NiCrF5 (C2/c)

This crystal was built from MnCrF5 (C2/c) by replacing Mn by Ni.

How was it computed?
HSE06: hybrid DFT (VASP), gave the structure
r2SCAN: meta-GGA DFT (VASP), relaxed for itself
MACE-MPA-0: machine-learned potential, relaxed for itself
TPSS: meta-GGA DFT (VASP), at the HSE06 geometry

Computing times, on virtual CPUs of a shared AMD EPYC server
Method | k-points | One run
HSE06 (VASP) | 3×3×2 | not given
r2SCAN (VASP) | 5×5×4 | not given
TPSS (VASP) | 5×5×4 | not given
HSEsol (VASP) | 3×3×2 | not given
MACE-MPA-0 | n/a | under 1 s on 1 CPU
PBEsol+DMFT (w2dynamics) | 8×8×6 | 21 min on 8 CPUs
One run is the wall time to compute the 14-atom cell from scratch, at fixed geometry with those k-points, plus any analysis of its bands, orbitals and charges, which differs between methods. Semilocal runs correct the energies, forces and stresses of HSE06 (VASP) for a coarse k-mesh, and a single run's time leaves them out. DMFT's k-points and times are for primitive cells, which can have fewer atoms, and one run covers its bands and all the iterations of its loop.

A machine-learned potential finds that this structure, once disturbed, distorts and gains at least 7 meV per atom. The HSE06 k-mesh is coarse, which can put its gap about 0.05 eV off. The spins were started parallel, and another order may lie lower.

Where are the atoms?
{"space_group": "C2/c (No. 15)", "abc_angstrom": [8.431, 6.288, 7.33], "angles": [90, 115.95, 90], "sites": [["F", "4e", 0, 0.0857, 0.75], ["F", "8f", 0.0137, 0.2998, 0.4632], ["F", "8f", 0.2482, 0.0275, 0.1307], ["Cr", "4a", 0, 0, 0], ["Ni", "4e", 0, 0.5047, 0.25]]}

Cr has 6 F at 1.89 to 1.91 Å; Ni has 7 F at 1.92 to 2.58 Å.

What does the calculation predict?
Method | Band gap (eV) | Formation energy (eV/atom) | Spin moment per atom (μB) | Volume per atom (Å³)
HSE06 | 4.82 | −2.737 | 0.71 | 12.48
r2SCAN | 2.07 | −2.638 | 0.71 | 12.14
MACE-MPA-0 | n/a | n/a | n/a | 12.90
TPSS | 0.58 | n/a | 0.71 | n/a

In HSE06 the conduction edge is mainly Cr d. Dynamical mean-field theory (PBEsol+DMFT in w2dynamics; U = 5.7 eV and J = 0.7 eV on Cr d; U = 8.9 eV and J = 0.93 eV on Ni d; a static U of 12 eV on F p) describes the paramagnet at 600 K. Such results depend on U and J, and a gap is typically 0.6 eV off. The paramagnet is an insulator, whose states are 89% Cr and Ni d just below the gap and 91% just above. It has a gap of about 3.3 eV and unscreened d moments of up to 2.9 μB.

What is known of its stability?
At 0 K, MACE-MPA-0 finds it unstable against strain.